Relaxed structures: WMo2CrN4

The amount of Sn in WMo2CrN4 was varied, by putting it in place of one Cr atom (site 1 of 2) in cells of 48 and 32 atoms. In each cell the atoms and the lattice relaxed.

WMo2CrN4 (P3m1), relaxed in PBEsol:
{"group": "P3m1", "cell": {"a": 2.8, "c": 22.15}, "sites": [["Cr", "1a", 0, 0, 0.6335], ["Cr", "1a", 0, 0, 0.7451], ["Mo", "1a", 0, 0, 0.1219], ["Mo", "1a", 0, 0, 0.2498], ["Mo", "1a", 0, 0, 0.865], ["Mo", "1a", 0, 0, 0.9936], ["N", "1b", "1/3", "2/3", 0.0601], ["N", "1b", "1/3", "2/3", 0.1845], ["N", "1b", "1/3", "2/3", 0.5755], ["N", "1b", "1/3", "2/3", 0.6894], ["N", "1c", "2/3", "1/3", 0.3184], ["N", "1c", "2/3", "1/3", 0.4417], ["N", "1c", "2/3", "1/3", 0.8033], ["N", "1c", "2/3", "1/3", 0.9272], ["W", "1a", 0, 0, 0.3798], ["W", "1a", 0, 0, 0.5112]]}

Sn substituting for Cr (site 1 of 2) in WMo2CrN4 (P3m1), 16.7% Sn, spin-polarized, relaxed in PBEsol (doubtful):
48
Lattice="4.2402 -2.4402 0.0119 -4.247 -2.452 -0.0238 -0.0949 -0.0548 -22.3823" pbc="T T T"
N -2.912 -3.315 -21.046
N -0.083 -3.31 -21.034
N -1.495 -0.866 -21.034
Mo -1.504 -2.501 -19.674
Mo 1.325 -2.497 -19.663
Mo -0.085 -0.053 -19.659
N -0.095 -3.317 -18.293
N -1.507 -0.874 -18.292
N 1.323 -0.869 -18.281
Mo -1.518 -2.509 -16.858
Mo 1.312 -2.505 -16.846
Mo -0.099 -0.061 -16.844
N -2.938 -1.7 -15.354
N -0.108 -1.696 -15.339
N 2.721 -1.691 -15.327
W -1.531 -2.514 -13.991
W 1.3 -2.514 -13.98
W -0.111 -0.068 -13.986
N -2.952 -1.708 -12.655
N -0.119 -1.703 -12.634
N 2.709 -1.697 -12.622
W -1.551 -2.523 -11.068
W 1.283 -2.527 -11.056
W -0.147 -0.089 -11.105
N -0.146 -3.278 -9.751
N -1.547 -0.897 -9.69
N 1.332 -0.933 -9.739
Sn -4.189 -2.422 -8.237
Cr -1.327 -2.39 -8.196
Cr 1.51 -2.4 -8.184
N -2.703 -3.297 -6.808
N 0.037 -3.138 -6.796
N -1.443 -0.837 -6.76
Cr -1.385 -2.444 -5.666
Cr 1.434 -2.422 -5.654
Cr -4.197 -2.426 -5.574
N -1.386 -4.059 -4.295
N -2.794 -1.616 -4.293
N 0.035 -1.616 -4.283
Mo -1.388 -2.434 -2.955
Mo -4.216 -2.438 -2.945
Mo 1.442 -2.431 -2.943
N -1.395 -4.068 -1.579
N -2.806 -1.624 -1.579
N 0.023 -1.619 -1.567
Mo -4.228 -2.444 -0.118
Mo -1.398 -2.44 -0.122
Mo 1.432 -2.436 -0.111

Sn substituting for Cr (site 1 of 2) in WMo2CrN4 (P3m1), 16.7% Sn, spin-polarized, relaxed in r2SCAN (doubtful):
48
Lattice="4.3017 -2.4591 -0.0047 -4.3229 -2.4958 0.0094 0.0365 0.0211 -22.7751" pbc="T T T"
N -0.018 -3.309 -21.358
N -1.445 -0.838 -21.359
N 1.43 -0.825 -21.363
Mo -1.451 -2.489 -19.992
Mo 1.423 -2.477 -19.997
Mo -0.003 -0.005 -19.997
N -0.014 -3.306 -18.624
N -1.44 -0.835 -18.624
N 1.435 -0.823 -18.628
Mo -1.451 -2.488 -17.171
Mo 1.424 -2.476 -17.175
Mo -0.002 -0.005 -17.177
N -2.885 -1.669 -15.637
N -0.009 -1.656 -15.639
N 2.866 -1.644 -15.643
W -1.447 -2.484 -14.293
W 1.43 -2.475 -14.297
W 0.003 -0.002 -14.299
N -2.877 -1.665 -12.975
N -0.003 -1.653 -12.961
N 2.871 -1.641 -12.966
W -1.48 -2.469 -11.379
W 1.426 -2.511 -11.384
W -0.006 -0.007 -11.405
N -0.019 -3.232 -10.103
N 1.497 -0.865 -10.107
N -1.426 -0.827 -10.065
Cr 2.142 -2.164 -8.436
Sn -3.65 -2.111 -8.385
Cr -0.821 -2.024 -8.431
N -0.09 -3.292 -6.67
N -1.519 -0.881 -6.697
N 1.409 -0.897 -6.675
Cr -1.532 -2.524 -5.663
Cr 1.353 -2.529 -5.668
Cr -0.088 -0.055 -5.68
N -2.943 -1.703 -4.184
N -0.069 -1.684 -4.19
N 2.812 -1.682 -4.195
Mo -1.504 -2.519 -2.883
Mo 1.371 -2.507 -2.888
Mo -0.055 -0.035 -2.885
N -2.935 -1.698 -1.524
N -0.062 -1.687 -1.528
N 2.813 -1.674 -1.533
Mo -1.496 -2.514 -0.042
Mo 1.379 -2.503 -0.046
Mo -0.047 -0.031 -0.047

Sn substituting for Cr (site 1 of 2) in WMo2CrN4 (P3m1), 25% Sn, spin-polarized, relaxed in PBEsol (doubtful: the result may have an error that comes from the set-up or the analysis):
32
Lattice="2.8331 0 0 -1.4166 2.4536 0 0 0 45.6931" pbc="T T T"
N -0.013 1.589 1.021
Mo 1.403 2.407 2.385
N -0.013 1.589 3.758
Mo 1.403 2.407 5.205
N 1.403 0.772 6.701
W 1.403 2.407 8.063
N 1.403 0.772 9.393
W 1.403 2.407 10.972
N -0.013 1.589 12.215
Sn -0.013 1.589 14.414
N -0.013 1.589 16.749
Cr 1.403 2.407 17.647
N 1.403 0.772 19.116
Mo 1.403 2.407 20.414
N 1.403 0.772 21.783
Mo 1.403 2.407 23.243
N -0.013 1.589 24.703
Mo 1.403 2.407 26.066
N -0.013 1.589 27.441
Mo 1.403 2.407 28.879
N 1.403 0.772 30.389
W 1.403 2.407 31.739
N 1.403 0.772 33.103
W 1.403 2.407 34.632
N -0.013 1.589 36.04
Cr 1.403 2.407 37.329
N -0.013 1.589 38.56
Cr 1.403 2.407 39.784
N 1.403 0.772 41.066
Mo 1.403 2.407 42.424
N 1.403 0.772 43.792
Mo 1.403 2.407 45.255

Sn substituting for Cr (site 1 of 2) in WMo2CrN4 (P3m1), 25% Sn, spin-polarized, relaxed in r2SCAN (doubtful):
32
Lattice="2.8637 0 0 -1.4319 2.4801 0 0 0 45.946" pbc="T T T"
N -0.014 1.607 1.09
Mo 1.418 2.433 2.456
N -0.014 1.607 3.825
Mo 1.418 2.433 5.288
N 1.418 0.78 6.811
W 1.418 2.433 8.163
N 1.418 0.78 9.489
W 1.418 2.433 11.073
N -0.014 1.607 12.303
Sn -0.014 1.607 14.511
N -0.014 1.607 16.774
Cr 1.418 2.433 17.677
N 1.418 0.78 19.196
Mo 1.418 2.433 20.49
N 1.418 0.78 21.849
Mo 1.418 2.433 23.332
N -0.014 1.607 24.803
Mo 1.418 2.433 26.166
N -0.014 1.607 27.541
Mo 1.418 2.433 28.99
N 1.418 0.78 30.533
W 1.418 2.433 31.872
N 1.418 0.78 33.216
W 1.418 2.433 34.789
N -0.014 1.607 36.145
Cr 1.418 2.433 37.502
N -0.014 1.607 38.814
Cr 1.418 2.433 39.979
N 1.418 0.78 41.397
Mo 1.418 2.433 42.727
N 1.418 0.78 44.086
Mo 1.418 2.433 45.569
